Relaxed structures: YNi4Ga2Al

Films of YNi4Ga2Al with (10-10) faces were cut to different thicknesses. Each has the bulk's composition, and bare surfaces. Indices refer to the conventional cell of the ordered crystal (R-3m). The in-plane lattice was held at the bulk's, and all atoms relaxed.

The (10-10) surface of YNi4Ga2Al (R-3m), 3.5 Å film, relaxed in PBEsol:
24
Lattice="24.0071 0 0 0 4.0171 0 0 0 15.3196" pbc="T T F"
Ga 0.965 2.009 5.847
Ga 13.043 2.009 6.155
Y 6.613 2.009 6.507
Ni 10.707 2.009 6.452
Al 20.483 2.009 6.787
Ni 3.022 2.009 6.912
Ni 0.979 0 7.149
Ni 18.041 2.009 7.133
Ga 9.616 0 7.15
Ni 23.179 2.009 7.301
Ni 12.423 0 7.398
Al 4.001 0 7.66
Y 16.005 0 7.66
Ni 19.587 0 7.921
Ni 8.831 2.009 8.019
Ni 7.023 0 8.17
Ga 22.393 0 8.169
Ni 13.968 2.009 8.186
Ni 4.981 2.009 8.408
Al 11.527 2.009 8.533
Y 1.389 2.009 8.812
Ni 21.302 2.009 8.868
Ga 18.967 2.009 9.165
Ga 7.037 2.009 9.472

The (10-10) surface of YNi4Ga2Al (R-3m), 4.6 Å film, relaxed in PBEsol:
32
Lattice="24.0071 0 0 0 4.0171 0 0 0 16.4794" pbc="T T F"
Ga 2.222 2.009 6.374
Ni 23.855 2.009 6.567
Ga 22.784 0 6.863
Y 7.762 2.009 6.861
Ga 14.042 2.009 6.892
Al 3.687 0 7.023
Ga 10.296 0 7.063
Al 21.138 2.009 7.124
Ni 19.77 0 7.155
Ni 4.873 2.009 7.226
Ni 11.67 2.009 7.188
Ni 1.223 0 7.271
Y 16.418 0 7.37
Ni 18.574 2.009 7.632
Ni 13.137 0 7.769
Ni 6.189 0 7.865
Ni 9.816 2.009 8.614
Ni 2.867 2.009 8.711
Ni 21.438 0 8.848
Y 23.594 2.009 9.109
Ni 14.782 2.009 9.209
Ni 4.335 0 9.291
Ni 11.132 0 9.253
Ni 20.241 2.009 9.325
Al 18.874 0 9.356
Ga 5.709 2.009 9.416
Al 12.318 2.009 9.457
Ga 1.963 0 9.587
Y 8.243 0 9.619
Ga 17.228 2.009 9.617
Ni 16.157 0 9.912
Ga 13.783 0 10.106

The (10-10) surface of YNi4Ga2Al (R-3m), 4.6 Å film, relaxed in r2SCAN:
32
Lattice="24.347 0 0 0 4.0205 0 0 0 16.4794" pbc="T T F"
Ga 2.256 2.01 6.374
Ni 24.225 2.01 6.594
Y 7.875 2.01 6.85
Ga 23.143 0 6.906
Ga 14.211 2.01 6.883
Al 3.721 0 7.04
Ga 10.413 0 7.061
Ni 20.048 0 7.07
Ni 11.823 2.01 7.187
Al 21.457 2.01 7.211
Ni 1.264 0 7.281
Y 16.626 0 7.338
Ni 4.92 2.01 7.26
Ni 18.894 2.01 7.672
Ni 13.33 0 7.774
Ni 6.255 0 7.857
Ni 9.976 2.01 8.622
Ni 2.901 2.01 8.706
Ni 21.684 0 8.807
Y 23.953 2.01 9.141
Ni 11.312 0 9.219
Ni 14.968 2.01 9.198
Ni 4.408 0 9.292
Al 19.122 0 9.269
Ga 5.819 2.01 9.418
Al 12.51 2.01 9.439
Ni 20.531 2.01 9.41
Ga 2.021 0 9.596
Y 8.356 0 9.63
Ga 17.435 2.01 9.573
Ni 16.354 0 9.886
Ga 13.976 0 10.106

The (10-10) surface of YNi4Ga2Al (R-3m), 5.8 Å film, relaxed in PBEsol:
40
Lattice="24.0071 0 0 0 4.0171 0 0 0 17.6393" pbc="T T F"
Al 20.418 2.009 6.166
Ga 1.682 2.009 6.338
Ni 18.06 2.009 6.329
Ni 22.971 2.009 6.406
Ni 0.444 0 6.739
Ni 11.495 2.009 6.671
Ga 13.953 2.009 6.795
Y 7.21 2.009 6.94
Ni 4.118 2.009 7.087
Ga 22.005 0 7.233
Ni 19.464 0 7.263
Ga 10.365 0 7.446
Al 2.851 0 7.709
Ni 12.963 0 7.719
Ni 5.485 0 7.837
Y 16.254 0 7.777
Ni 21.142 2.009 8.431
Ni 9.505 2.009 8.477
Ga 18.665 2.009 8.5
Y 0 2.009 8.82
Al 12.004 2.009 8.82
Ga 5.342 2.009 9.139
Ni 2.865 2.009 9.209
Ni 14.502 2.009 9.162
Ni 18.522 0 9.802
Y 7.753 0 9.862
Ni 11.044 0 9.92
Al 21.156 0 9.93
Ga 13.642 0 10.193
Ga 2.002 0 10.406
Ni 4.543 0 10.376
Ni 19.89 2.009 10.552
Y 16.797 2.009 10.699
Ga 10.054 2.009 10.844
Ni 23.563 0 10.901
Ni 12.512 2.009 10.968
Ni 1.036 2.009 11.234
Ni 5.947 2.009 11.31
Ga 22.326 2.009 11.301
Al 3.589 2.009 11.473

The (10-10) surface of YNi4Ga2Al (R-3m), 5.8 Å film, relaxed in r2SCAN:
40
Lattice="24.347 0 0 0 4.0205 0 0 0 17.6393" pbc="T T F"
Al 20.775 2.01 6.162
Ni 18.431 2.01 6.288
Ga 1.706 2.01 6.351
Ni 23.3 2.01 6.389
Ni 0.446 0 6.709
Ni 11.621 2.01 6.679
Ga 14.077 2.01 6.792
Y 7.291 2.01 6.963
Ni 4.15 2.01 7.099
Ni 19.782 0 7.237
Ga 22.328 0 7.216
Ga 10.499 0 7.472
Al 2.859 0 7.707
Ni 13.107 0 7.715
Y 16.48 0 7.736
Ni 5.535 0 7.855
Ni 21.448 2.01 8.436
Ni 9.642 2.01 8.516
Ga 18.956 2.01 8.477
Y 0 2.01 8.82
Al 12.174 2.01 8.82
Ni 14.705 2.01 9.124
Ni 2.899 2.01 9.203
Ga 5.391 2.01 9.162
Ni 18.812 0 9.784
Y 7.867 0 9.903
Ni 11.24 0 9.924
Al 21.488 0 9.932
Ga 13.848 0 10.167
Ga 2.019 0 10.424
Ni 4.565 0 10.402
Ni 20.197 2.01 10.54
Y 17.056 2.01 10.676
Ga 10.27 2.01 10.847
Ni 23.901 0 10.93
Ni 12.726 2.01 10.96
Ni 1.047 2.01 11.25
Ga 22.641 2.01 11.288
Ni 5.916 2.01 11.351
Al 3.572 2.01 11.478
